Relaxed structures: Sc3In2N5

In Sc3In2N5, every In atom was replaced by Al or Ga. Each began in the structure of Sc3In2N5, and the atoms and the lattice relaxed within its symmetry.

Sc3Ga2N5 (R-3m), unstable to distortion according to a learned potential, relaxed in PBEsol (VASP):
{"group": "R-3m", "cell": {"a": 3.108, "c": 37.623}, "sites": [["Ga", "6c", 0, 0, 0.1989], ["N", "3b", 0, 0, 0.5], ["N", "6c", 0, 0, 0.1033], ["N", "6c", 0, 0, 0.2987], ["Sc", "3a", 0, 0, 0], ["Sc", "6c", 0, 0, 0.4026]]}

Sc3Ga2N5 (R-3m), held on the lattice of Sc3In2N5, relaxed in PBEsol (VASP):
{"group": "R-3m", "cell": {"a": 3.222, "c": 39.179}, "sites": [["Ga", "6c", 0, 0, 0.1991], ["N", "3b", 0, 0, 0.5], ["N", "6c", 0, 0, 0.1026], ["N", "6c", 0, 0, 0.2989], ["Sc", "3a", 0, 0, 0], ["Sc", "6c", 0, 0, 0.4023]]}
